Relaxed structures: In7Sn2

In In7Sn2, one Sn atom in 6 was replaced by Si, Sb or Pb. All runs used one cell of 27 atoms, in which the atoms and the lattice relaxed.

In7Sn2 (P-31m), relaxed in r2SCAN:
{"group": "P-31m", "cell": {"a": 5.733, "c": 8.418}, "sites": [["In", "1a", 0, 0, 0], ["In", "6k", 0, 0.3336, 0.332], ["Sn", "2c", "1/3", "2/3", 0]]}

Si substituting for Sn in In7Sn2 (P-31m), 1 in 6, relaxed in r2SCAN:
{"group": "R32", "cell": {"a": 9.94, "c": 24.912}, "sites": [["In", "9d", 0, 0.636, 0], ["In", "18f", 0.097, 0.2269, 0.2222], ["In", "18f", 0.0985, 0.8819, 0.8887], ["In", "18f", 0.1032, 0.8844, 0.5583], ["Si", "3a", 0, 0, 0], ["Sn", "6c", 0, 0, 0.3276], ["Sn", "9d", 0, 0.2795, 0]]}

Si substituting for Sn in In7Sn2 (P-31m), 1 in 6, relaxed in PBEsol:
{"group": "R32", "cell": {"a": 9.817, "c": 24.692}, "sites": [["In", "9d", 0, 0.651, 0], ["In", "18f", 0.1012, 0.8835, 0.8904], ["In", "18f", 0.1021, 0.2229, 0.2223], ["In", "18f", 0.1089, 0.8876, 0.5562], ["Si", "3a", 0, 0, 0], ["Sn", "6c", 0, 0, 0.3323], ["Sn", "9d", 0, 0.3001, 0]]}

Sb substituting for Sn in In7Sn2 (P-31m), 1 in 6, relaxed in r2SCAN:
{"group": "R32", "cell": {"a": 9.927, "c": 25.359}, "sites": [["In", "9e", 0, 0.6676, 0.5], ["In", "18f", 0.1104, 0.2228, 0.0553], ["In", "18f", 0.1106, 0.8892, 0.7233], ["In", "18f", 0.1107, 0.8892, 0.3893], ["Sb", "3b", 0, 0, 0.5], ["Sn", "6c", 0, 0, 0.165], ["Sn", "9e", 0, 0.3332, 0.5]]}

Sb substituting for Sn in In7Sn2 (P-31m), 1 in 6, relaxed in PBEsol:
{"group": "R32", "cell": {"a": 9.851, "c": 24.992}, "sites": [["In", "9d", 0, 0.6663, 0], ["In", "18f", 0.1105, 0.8887, 0.8892], ["In", "18f", 0.1106, 0.2219, 0.2227], ["In", "18f", 0.1108, 0.2223, 0.5555], ["Sb", "3a", 0, 0, 0], ["Sn", "6c", 0, 0, 0.334], ["Sn", "9d", 0, 0.3319, 0]]}

Pb substituting for Sn in In7Sn2 (P-31m), 1 in 6, relaxed in r2SCAN:
{"group": "R32", "cell": {"a": 9.961, "c": 25.255}, "sites": [["In", "9d", 0, 0.666, 0], ["In", "18f", 0.1096, 0.5555, 0.5548], ["In", "18f", 0.11, 0.2223, 0.5557], ["In", "18f", 0.111, 0.2221, 0.223], ["Pb", "3a", 0, 0, 0], ["Sn", "6c", 0, 0, 0.3343], ["Sn", "9d", 0, 0.3391, 0]]}

Pb substituting for Sn in In7Sn2 (P-31m), 1 in 6, relaxed in PBEsol:
{"group": "R32", "cell": {"a": 9.893, "c": 24.841}, "sites": [["In", "9d", 0, 0.6655, 0], ["In", "18f", 0.1096, 0.5549, 0.5548], ["In", "18f", 0.1108, 0.5557, 0.8891], ["In", "18f", 0.1109, 0.2221, 0.5556], ["Pb", "3a", 0, 0, 0], ["Sn", "6c", 0, 0, 0.3336], ["Sn", "9d", 0, 0.3373, 0]]}
